Relaxed structures: Zr2N2S

The amount of As in Zr2N2S was varied, by putting it in place of one S atom in cells of 40 and 20 atoms. In each cell the atoms and the lattice relaxed.

Zr2N2S (P63/mmc), relaxed in r2SCAN:
{"group": "P6_3/mmc", "cell": {"a": 3.617, "c": 12.871}, "sites": [["N", "4f", "1/3", "2/3", 0.0676], ["S", "2b", 0, 0, 0.25], ["Zr", "4f", "1/3", "2/3", 0.6021]]}

Zr2N2S (P63/mmc), relaxed in r2SCAN+D3(BJ):
{"group": "P6_3/mmc", "cell": {"a": 3.605, "c": 12.812}, "sites": [["N", "4f", "1/3", "2/3", 0.0678], ["S", "2b", 0, 0, 0.25], ["Zr", "4f", "1/3", "2/3", 0.6025]]}

As substituting for S in Zr2N2S (P63/mmc), 12.5% As, spin-polarized, relaxed in r2SCAN:
{"group": "P-6m2", "cell": {"a": 7.233, "c": 12.974}, "sites": [["As", "1a", 0, 0, 0], ["N", "2h", "1/3", "2/3", 0.3192], ["N", "2i", "2/3", "1/3", 0.1846], ["N", "6n", 0.1676, 0.3351, 0.1847], ["N", "6n", 0.3331, 0.1666, 0.3192], ["S", "1b", 0, 0, 0.5], ["S", "3j", 0.0002, 0.5001, 0], ["S", "3k", 0.0001, 0.5, 0.5], ["Zr", "2h", "1/3", "2/3", 0.1498], ["Zr", "2i", "2/3", "1/3", 0.3533], ["Zr", "6n", 0.1667, 0.3335, 0.3532], ["Zr", "6n", 0.3336, 0.1668, 0.1502]]}

As substituting for S in Zr2N2S (P63/mmc), 12.5% As, spin-polarized, relaxed in PBEsol:
{"group": "P-6m2", "cell": {"a": 7.187, "c": 12.815}, "sites": [["As", "1a", 0, 0, 0], ["N", "2h", "1/3", "2/3", 0.3196], ["N", "2i", "2/3", "1/3", 0.1843], ["N", "6n", 0.1675, 0.3351, 0.1839], ["N", "6n", 0.3331, 0.1665, 0.3198], ["S", "1b", 0, 0, 0.5], ["S", "3j", 0.5001, 0.0002, 0], ["S", "3k", 0.0003, 0.5001, 0.5], ["Zr", "2h", "1/3", "2/3", 0.149], ["Zr", "2i", "2/3", "1/3", 0.354], ["Zr", "6n", 0.1667, 0.3335, 0.3537], ["Zr", "6n", 0.3339, 0.167, 0.1495]]}

As substituting for S in Zr2N2S (P63/mmc), 12.5% As, spin-polarized, relaxed in r2SCAN+D3(BJ):
{"group": "P-6m2", "cell": {"a": 7.209, "c": 12.91}, "sites": [["As", "1a", 0, 0, 0], ["N", "2h", "1/3", "2/3", 0.3193], ["N", "2i", "2/3", "1/3", 0.1844], ["N", "6n", 0.1676, 0.3352, 0.1844], ["N", "6n", 0.3331, 0.1665, 0.3193], ["S", "1b", 0, 0, 0.5], ["S", "3j", 0.0001, 0.5001, 0], ["S", "3k", 0.0001, 0.5, 0.5], ["Zr", "2h", "1/3", "2/3", 0.1493], ["Zr", "2i", "2/3", "1/3", 0.3536], ["Zr", "6n", 0.1667, 0.3335, 0.3535], ["Zr", "6n", 0.3337, 0.1668, 0.1496]]}

As substituting for S in Zr2N2S (P63/mmc), 25% As, spin-polarized, relaxed in r2SCAN:
{"group": "P-6m2", "cell": {"a": 3.61, "c": 26.27}, "sites": [["As", "1a", 0, 0, 0], ["N", "2h", "1/3", "2/3", 0.0986], ["N", "2h", "1/3", "2/3", 0.4105], ["N", "2i", "2/3", "1/3", 0.1654], ["N", "2i", "2/3", "1/3", 0.3442], ["S", "1b", 0, 0, 0.5], ["S", "2g", 0, 0, 0.2547], ["Zr", "2h", "1/3", "2/3", 0.1822], ["Zr", "2h", "1/3", "2/3", 0.3272], ["Zr", "2i", "2/3", "1/3", 0.0816], ["Zr", "2i", "2/3", "1/3", 0.4275]]}

As substituting for S in Zr2N2S (P63/mmc), 25% As, spin-polarized, relaxed in PBEsol:
{"group": "P-6m2", "cell": {"a": 3.587, "c": 25.952}, "sites": [["As", "1a", 0, 0, 0], ["N", "2h", "1/3", "2/3", 0.0983], ["N", "2h", "1/3", "2/3", 0.4108], ["N", "2i", "2/3", "1/3", 0.1656], ["N", "2i", "2/3", "1/3", 0.3439], ["S", "1b", 0, 0, 0.5], ["S", "2g", 0, 0, 0.2547], ["Zr", "2h", "1/3", "2/3", 0.1824], ["Zr", "2h", "1/3", "2/3", 0.3269], ["Zr", "2i", "2/3", "1/3", 0.0813], ["Zr", "2i", "2/3", "1/3", 0.4278]]}

As substituting for S in Zr2N2S (P63/mmc), 25% As, spin-polarized, relaxed in r2SCAN+D3(BJ):
{"group": "P-6m2", "cell": {"a": 3.598, "c": 26.135}, "sites": [["As", "1a", 0, 0, 0], ["N", "2h", "1/3", "2/3", 0.0982], ["N", "2h", "1/3", "2/3", 0.4106], ["N", "2i", "2/3", "1/3", 0.1652], ["N", "2i", "2/3", "1/3", 0.344], ["S", "1b", 0, 0, 0.5], ["S", "2g", 0, 0, 0.2546], ["Zr", "2h", "1/3", "2/3", 0.1821], ["Zr", "2h", "1/3", "2/3", 0.3269], ["Zr", "2i", "2/3", "1/3", 0.0811], ["Zr", "2i", "2/3", "1/3", 0.4276]]}
